Nb3C4 (Immm)

This crystal was built from Ta3B4 (Immm) by replacing Ta by Nb, then replacing B by C.

Method
The geometry is from r2SCAN (500 eV cutoff) under symmetry constraints. Values from the hybrid HSE06 and PBEsol follow a separate relaxation.

Computing times, on virtual CPUs of a shared AMD EPYC server
Method | k-points | One run
r2SCAN | 11×11×11 | 59 s on 1 CPU
PBEsol | 11×11×11 | 44 s on 1 CPU
r2SCAN (second run) | 11×11×11 | 94 s on 2 CPUs
HSE06 | 9×9×9 | 77 s on 6 CPUs
One run is the wall time to compute the 7-atom cell from scratch, at fixed geometry with those k-points, plus any analysis of its bands, orbitals and charges, which differs between methods.

The cell's proportions changed by 34% as it relaxed. A machine-learned potential finds that this structure, once disturbed, distorts and gains at least 176 meV per atom. The formation energy's elemental references include diamond-cubic C. HSE06 tends to make a metal's bands too wide and its moments too large, so a GGA is often nearer to measurement. The density of states is a broadened average over interpolated bands, and can be 20% or more from the value at the Fermi level itself.

Structure
The crystal is orthorhombic (Immm). Its primitive cell in POSCAR format:
Nb3C4
1.0
0.0001 0 -3.8005
-2.9529 0 -0.0001
-1.4764 6.5202 -1.9003
C Nb
4 3
Direct
0.5519 0.5519 0.8961
0.4481 0.4481 0.1039
0.1553 0.6553 0.6894
0.8447 0.3447 0.3106
0 0 0
0.3242 0.8242 0.3517
0.6758 0.1758 0.6483

Properties
Property | r2SCAN | HSE06 | PBEsol
Formation energy (eV/atom) | 0.227 | 0.256 | 0.223
Volume per atom (Å³) | 10.45 | 10.23 | 10.17
Bulk modulus (GPa) | 265 | 283 | 279
Density of states at E_F (states/eV per atom) | 0.45 | 0.36 | 0.45
Shear modulus (GPa) | 104 | 132 | 118
Debye temperature from elasticity (K) | 573 | 640 | 606
Highest phonon at Γ (cm⁻¹) | n/a | 1394 | 1355

It has no band gap in r2SCAN, and the states at the Fermi level are mainly Nb d and C p. It has none in HSE06 either. The machine-learned potential PET-MAD-S 1.6 has no result, as it relaxes the crystal to another structure.

Stability
At 0 K, PBEsol finds no imaginary vibration at the zone centre. In r2SCAN it is unstable against its elements.